Na3MnP2 (Ibam)

The starting structure is that of Na3AlAs2 (Ibam), with Al replaced by Mn, and As replaced by P.

VASP relaxed the atoms and the lattice in PBE, with PBE PAW potentials (Na_pv, P, Mn_pv), a 520 eV cutoff, Gaussian smearing of 0.1 eV and 5×5×5 k-points along the computed cell's own vectors. The spins are collinear and spin–orbit coupling is left out, so no moment has an orbital part. An atom's moment is the part within a sphere round it, so the atoms' moments needn't add up to the cell's. In a test, such moments on V to Ni lay typically 0.2 to 0.4 μB from measured ordered moments. In a test, a search of spin orders like the one below ended with antiparallel spins for three in four known antiferromagnets, and with parallel ones for seven in eight ferromagnets.

Computing times, on virtual CPUs of a shared server
Method | k-points | Work | Runs | Total CPU time
PBE (VASP) | 5×5×5 | 1 cell of 24 atoms, relaxed | 10 | 21 h
A total includes any relaxation, mostly from another method's geometry, and further runs for band edges, spin states, other properties or references, whose cells and meshes can differ.

The PBE formation energy is against the pure elements, each relaxed by the same method, and has no fitted corrections. In a test on known compounds, such values lay typically 0.05 eV per atom from measured enthalpies, and over 0.18 in one case of ten. It doesn't show whether the crystal is stable against other compounds.

The crystal is orthorhombic (Ibam). Its 24-atom cell in JSON:
{"lattice_angstrom": [[0.0, 0.0, -5.901], [3.4547, -6.3802, 2.9505], [-10.364, -6.3803, 2.9505]], "species": ["Na", "Na", "Na", "Na", "Na", "Na", "Na", "Na", "Na", "Na", "Na", "Na", "P", "P", "P", "P", "P", "P", "P", "P", "Mn", "Mn", "Mn", "Mn"], "fractional": [[0.6873, 0.686, 0.6886], [0.3127, 0.814, 0.8114], [0.8127, 0.6241, 0.0013], [0.1873, 0.8759, 0.4987], [0.75, 0.25, 0.75], [0.25, 0.25, 0.75], [0.6873, 0.186, 0.1886], [0.3127, 0.314, 0.3114], [0.8127, 0.1241, 0.5013], [0.1873, 0.3759, 0.9987], [0.75, 0.75, 0.25], [0.25, 0.75, 0.25], [0.0959, 0.5493, 0.6426], [0.9041, 0.9507, 0.8574], [0.4041, 0.2615, 0.5466], [0.5959, 0.2385, 0.9534], [0.0959, 0.0493, 0.1426], [0.9041, 0.4507, 0.3574], [0.4041, 0.7615, 0.0466], [0.5959, 0.7385, 0.4534], [0.25, 0.0, 0.0], [0.75, 0.0, 0.0], [0.25, 0.5, 0.5], [0.75, 0.5, 0.5]]}

Spin moments in μB, in the same order of atoms:
PBE: 0.00 0.00 0.00 0.00 0.00 0.00 0.00 0.00 0.00 0.00 0.00 0.00 0.00 0.00 0.00 0.00 0.00 0.00 0.00 0.00 2.67 −2.67 −2.67 2.67

Property | Method and value
Net spin moment of the 24-atom cell | PBE gives 0.00 μB
Formation energy | PBE gives −0.382 eV/atom
Volume | PBE gives 21.68 Å³ per atom

In PBE the state given has antiparallel spins that cancel, and no gap or one of under 0.1 eV. Its spins started with sizes of 4 μB on Mn. The cell was doubled to hold this order. The crystal was first relaxed from a start with parallel spins, and two other patterns of signs were then tried at that geometry. The lower lay 67 meV per atom of Mn below the first state, so it was relaxed in its turn and is the one given. The first had parallel spins, with a net moment of 8.00 μB for this cell. An order that wasn't tried may lie lower. The relaxation kept the symmetry of the atoms and their starting spins. Any distortions of under 0.02 Å were then averaged out.